Relaxed structures: ScZn2Ge

In ScZn2Ge, one Ge atom in 8 was replaced by Si or In. All runs used one cell of 32 atoms, in which the atoms and the lattice relaxed.

ScZn2Ge (P4/mmm), relaxed in r2SCAN+SOC:
{"group": "P4/mmm", "cell": {"a": 3.944, "c": 4.195}, "sites": [["Ge", "1c", 0.5, 0.5, 0], ["Sc", "1a", 0, 0, 0], ["Zn", "2e", 0, 0.5, 0.5]]}

ScZn2Ge (P4/mmm), relaxed in HSE06:
{"group": "P4/mmm", "cell": {"a": 3.964, "c": 4.243}, "sites": [["Ge", "1c", 0.5, 0.5, 0], ["Sc", "1a", 0, 0, 0], ["Zn", "2e", 0, 0.5, 0.5]]}

Si substituting for Ge in ScZn2Ge (P4/mmm), 1 in 8, relaxed in r2SCAN:
{"group": "I4/mmm", "cell": {"a": 11.142, "c": 8.369}, "sites": [["Ge", "2b", 0, 0, 0.5], ["Ge", "4c", 0, 0.5, 0], ["Ge", "8h", 0.2497, 0.2497, 0.5], ["Sc", "8i", 0, 0.2493, 0], ["Sc", "8j", 0, 0.2496, 0.5], ["Si", "2a", 0, 0, 0], ["Zn", "16k", 0.1253, 0.3747, 0.25], ["Zn", "16m", 0.1235, 0.1235, 0.2475]]}

Si substituting for Ge in ScZn2Ge (P4/mmm), 1 in 8, relaxed in PBEsol:
{"group": "I4/mmm", "cell": {"a": 11.06, "c": 8.298}, "sites": [["Ge", "2b", 0, 0, 0.5], ["Ge", "4c", 0, 0.5, 0], ["Ge", "8h", 0.2497, 0.2497, 0.5], ["Sc", "8i", 0, 0.2492, 0], ["Sc", "8j", 0, 0.2496, 0.5], ["Si", "2a", 0, 0, 0], ["Zn", "16k", 0.1253, 0.3747, 0.25], ["Zn", "16m", 0.1236, 0.1236, 0.2477]]}

Si substituting for Ge in ScZn2Ge (P4/mmm), 1 in 8, relaxed in r2SCAN+SOC:
{"group": "I4/mmm", "cell": {"a": 11.139, "c": 8.372}, "sites": [["Ge", "2b", 0, 0, 0.5], ["Ge", "4c", 0, 0.5, 0], ["Ge", "8h", 0.2497, 0.2497, 0.5], ["Sc", "8i", 0, 0.2493, 0], ["Sc", "8j", 0, 0.2496, 0.5], ["Si", "2a", 0, 0, 0], ["Zn", "16k", 0.1253, 0.3747, 0.25], ["Zn", "16m", 0.1236, 0.1236, 0.2475]]}

Si substituting for Ge in ScZn2Ge (P4/mmm), 1 in 8, relaxed in HSE06:
{"group": "I4/mmm", "cell": {"a": 11.194, "c": 8.47}, "sites": [["Ge", "2b", 0, 0, 0.5], ["Ge", "4c", 0, 0.5, 0], ["Ge", "8h", 0.2498, 0.2498, 0.5], ["Sc", "8i", 0, 0.2489, 0], ["Sc", "8j", 0, 0.2496, 0.5], ["Si", "2a", 0, 0, 0], ["Zn", "16k", 0.1252, 0.3748, 0.25], ["Zn", "16m", 0.1238, 0.1238, 0.2479]]}

In substituting for Ge in ScZn2Ge (P4/mmm), 1 in 8, relaxed in r2SCAN:
{"group": "I4/mmm", "cell": {"a": 11.234, "c": 8.397}, "sites": [["Ge", "2b", 0, 0, 0.5], ["Ge", "4c", 0, 0.5, 0], ["Ge", "8h", 0.2496, 0.2496, 0.5], ["In", "2a", 0, 0, 0], ["Sc", "8i", 0, 0.2579, 0], ["Sc", "8j", 0, 0.2497, 0.5], ["Zn", "16k", 0.1251, 0.3749, 0.25], ["Zn", "16m", 0.1256, 0.1256, 0.2481]]}

In substituting for Ge in ScZn2Ge (P4/mmm), 1 in 8, relaxed in PBEsol:
{"group": "I4/mmm", "cell": {"a": 11.15, "c": 8.325}, "sites": [["Ge", "2b", 0, 0, 0.5], ["Ge", "4c", 0, 0.5, 0], ["Ge", "8h", 0.2497, 0.2497, 0.5], ["In", "2a", 0, 0, 0], ["Sc", "8i", 0, 0.2577, 0], ["Sc", "8j", 0, 0.2499, 0.5], ["Zn", "16k", 0.1251, 0.3749, 0.25], ["Zn", "16m", 0.1258, 0.1258, 0.2486]]}

In substituting for Ge in ScZn2Ge (P4/mmm), 1 in 8, relaxed in r2SCAN+SOC:
{"group": "I4/mmm", "cell": {"a": 11.233, "c": 8.396}, "sites": [["Ge", "2b", 0, 0, 0.5], ["Ge", "4c", 0, 0.5, 0], ["Ge", "8h", 0.2496, 0.2496, 0.5], ["In", "2a", 0, 0, 0], ["Sc", "8i", 0, 0.2579, 0], ["Sc", "8j", 0, 0.2497, 0.5], ["Zn", "16k", 0.1252, 0.3748, 0.25], ["Zn", "16m", 0.1256, 0.1256, 0.2481]]}

In substituting for Ge in ScZn2Ge (P4/mmm), 1 in 8, relaxed in HSE06:
{"group": "I4/mmm", "cell": {"a": 11.29, "c": 8.498}, "sites": [["Ge", "2b", 0, 0, 0.5], ["Ge", "4c", 0, 0.5, 0], ["Ge", "8h", 0.2496, 0.2496, 0.5], ["In", "2a", 0, 0, 0], ["Sc", "8i", 0, 0.2582, 0], ["Sc", "8j", 0, 0.2495, 0.5], ["Zn", "16k", 0.1251, 0.3749, 0.25], ["Zn", "16m", 0.1255, 0.1255, 0.2479]]}
